Computed properties of V2CoNi3Sn2 (Pn-3m)

This crystal was derived from VCo2Sn (Fm-3m) by replacing 75% of the Co by Ni in an ordered pattern.

Method
We optimised the atoms and lattice with plane-wave PBE in Quantum ESPRESSO, keeping the symmetry. We then ran SCAN (VASP) and AM05 (VASP) on the result. For comparison we relaxed it with the machine-learned potential MACE-MPA-0.

Computing times, on virtual CPUs of a shared server
Method | k-points | One run
PBE (Quantum ESPRESSO) | 5×5×5 | 8.3 min on 16 CPUs
AM05 (VASP) | 5×5×5 | not given
SCAN (VASP) | 5×5×5 | not given
MACE-MPA-0 | n/a | under 1 s on 1 CPU
One run is the wall time to compute the 16-atom cell from scratch, at fixed geometry with those k-points, plus any analysis of its bands, orbitals and charges, which differs between methods.

A machine-learned potential finds that this structure, once disturbed, distorts and gains at least 12 meV per atom. The density of states is a broadened average over interpolated bands, and can be 20% or more from the value at the Fermi level itself. The spins were started parallel, and another order may lie lower.

Structure
The crystal is cubic (Pn-3m). Its primitive cell in extended XYZ format, in Å:
16
Lattice="0 0 6.0385 6.0385 0 0 0 6.0385 0" pbc="T T T"
V 3.019 3.019 3.019
V 0 0 3.019
V 3.019 0 0
V 0 3.019 0
Ni 1.51 1.51 1.51
Ni 4.529 4.529 1.51
Ni 1.51 4.529 4.529
Ni 4.529 4.529 4.529
Ni 1.51 1.51 4.529
Ni 4.529 1.51 1.51
Co 4.529 1.51 4.529
Co 1.51 4.529 1.51
Sn 0 0 0
Sn 3.019 3.019 0
Sn 0 3.019 3.019
Sn 3.019 0 3.019

Stability
At 0 K, MACE-MPA-0 finds it unstable, with imaginary vibration at the zone centre (down to 55i cm⁻¹).

Properties
Method | Formation energy (eV/atom) | Spin moment per atom (μB) | Volume per atom (Å³) | Density of states within 0.4 eV of E_F (states/eV per atom)
PBE | −0.067 | 0.32 | 13.76 | 1.24
MACE-MPA-0 | −0.093 | n/a | 13.77 | n/a
SCAN | n/a | 0.67 | n/a | 0.90
AM05 | n/a | 0.22 | n/a | 1.33

It has no band gap in PBE, and the states at the Fermi level are mainly V d and Ni d.